Relaxed structures: Cd3CaO4

In Cd3CaO4, every Ca atom was replaced by Mg, Zn or Ba. Each began in the structure of Cd3CaO4, and the atoms and the lattice relaxed within its symmetry.

Cd3MgO4 (Cmmm), relaxed in r2SCAN (VASP):
{"group": "Cmmm", "cell": {"a": 6.544, "b": 9.242, "c": 3.254}, "sites": [["Cd", "2a", 0, 0, 0], ["Cd", "4f", 0.25, 0.25, 0.5], ["Mg", "2b", 0, 0.5, 0], ["O", "4h", 0.2308, 0.5, 0.5], ["O", "4i", 0, 0.2641, 0]]}

Cd3MgO4 (Cmmm), relaxed in PBEsol (VASP):
{"group": "Cmmm", "cell": {"a": 6.525, "b": 9.224, "c": 3.247}, "sites": [["Cd", "2a", 0, 0, 0], ["Cd", "4f", 0.25, 0.25, 0.5], ["Mg", "2b", 0, 0.5, 0], ["O", "4h", 0.231, 0.5, 0.5], ["O", "4i", 0, 0.2634, 0]]}

Cd3ZnO4 (Cmmm), relaxed in r2SCAN (VASP):
{"group": "Cmmm", "cell": {"a": 6.552, "b": 9.201, "c": 3.286}, "sites": [["Cd", "2a", 0, 0, 0], ["Cd", "4f", 0.25, 0.25, 0.5], ["O", "4h", 0.2432, 0.5, 0.5], ["O", "4i", 0, 0.2719, 0], ["Zn", "2b", 0, 0.5, 0]]}

Cd3BaO4 (Cmmm), unstable to distortion according to a learned potential, relaxed in PBEsol (VASP):
{"group": "Cmmm", "cell": {"a": 6.89, "b": 9.785, "c": 3.489}, "sites": [["Ba", "2b", 0, 0.5, 0], ["Cd", "2a", 0, 0, 0], ["Cd", "4f", 0.25, 0.25, 0.5], ["O", "4h", 0.2264, 0, 0.5], ["O", "4i", 0, 0.238, 0]]}
